Relaxed structures: TaNb3N4

In TaNb3N4, every Nb atom was replaced by V, Zr or Mo. Each began in the structure of TaNb3N4, and the atoms and the lattice relaxed within its symmetry.

TaNb3N4 (R-3m), unstable to distortion according to a learned potential, relaxed in r2SCAN+rVV10 (VASP):
{"group": "R-3m", "cell": {"a": 3.136, "c": 30.685}, "sites": [["N", "6c", 0, 0, 0.1277], ["N", "6c", 0, 0, 0.3751], ["Nb", "3a", 0, 0, 0], ["Nb", "6c", 0, 0, 0.2497], ["Ta", "3b", 0, 0, 0.5]]}

TaNb3N4 (R-3m), unstable to distortion according to a learned potential, relaxed in LDA (SIESTA):
{"group": "R-3m", "cell": {"a": 3.089, "c": 30.126}, "sites": [["N", "6c", 0, 0, 0.1265], ["N", "6c", 0, 0, 0.3751], ["Nb", "3a", 0, 0, 0], ["Nb", "6c", 0, 0, 0.2499], ["Ta", "3b", 0, 0, 0.5]]}

TaV3N4 (R-3m), unstable to distortion according to a learned potential, relaxed in PBE (VASP):
{"group": "R-3m", "cell": {"a": 2.977, "c": 29.096}, "sites": [["N", "6c", 0, 0, 0.1208], ["N", "6c", 0, 0, 0.3733], ["Ta", "3b", 0, 0, 0.5], ["V", "3a", 0, 0, 0], ["V", "6c", 0, 0, 0.2538]]}

TaV3N4 (R-3m), unstable to distortion according to a learned potential, relaxed in r2SCAN+rVV10 (VASP):
{"group": "R-3m", "cell": {"a": 2.964, "c": 28.978}, "sites": [["N", "6c", 0, 0, 0.121], ["N", "6c", 0, 0, 0.3733], ["Ta", "3b", 0, 0, 0.5], ["V", "3a", 0, 0, 0], ["V", "6c", 0, 0, 0.2537]]}

TaV3N4 (R-3m), unstable to distortion according to a learned potential, relaxed in LDA (SIESTA):
{"group": "R-3m", "cell": {"a": 2.927, "c": 28.621}, "sites": [["N", "6c", 0, 0, 0.1206], ["N", "6c", 0, 0, 0.3733], ["Ta", "3b", 0, 0, 0.5], ["V", "3a", 0, 0, 0], ["V", "6c", 0, 0, 0.2536]]}

TaZr3N4 (R-3m), relaxed in r2SCAN+rVV10 (VASP):
{"group": "R-3m", "cell": {"a": 3.204, "c": 31.369}, "sites": [["N", "6c", 0, 0, 0.1282], ["N", "6c", 0, 0, 0.3761], ["Ta", "3b", 0, 0, 0.5], ["Zr", "3a", 0, 0, 0], ["Zr", "6c", 0, 0, 0.2484]]}

TaZr3N4 (R-3m), relaxed in LDA (SIESTA):
{"group": "R-3m", "cell": {"a": 3.169, "c": 31.079}, "sites": [["N", "6c", 0, 0, 0.1284], ["N", "6c", 0, 0, 0.3761], ["Ta", "3b", 0, 0, 0.5], ["Zr", "3a", 0, 0, 0], ["Zr", "6c", 0, 0, 0.2484]]}

TaMo3N4 (R-3m), unstable to distortion according to a learned potential, relaxed in r2SCAN+rVV10 (VASP):
{"group": "R-3m", "cell": {"a": 3.057, "c": 30.413}, "sites": [["Mo", "3a", 0, 0, 0], ["Mo", "6c", 0, 0, 0.2476], ["N", "6c", 0, 0, 0.1269], ["N", "6c", 0, 0, 0.3757], ["Ta", "3b", 0, 0, 0.5]]}

TaMo3N4 (R-3m), unstable to distortion according to a learned potential, relaxed in LDA (SIESTA):
{"group": "R-3m", "cell": {"a": 3.024, "c": 30.164}, "sites": [["Mo", "3a", 0, 0, 0], ["Mo", "6c", 0, 0, 0.2476], ["N", "6c", 0, 0, 0.1266], ["N", "6c", 0, 0, 0.3758], ["Ta", "3b", 0, 0, 0.5]]}
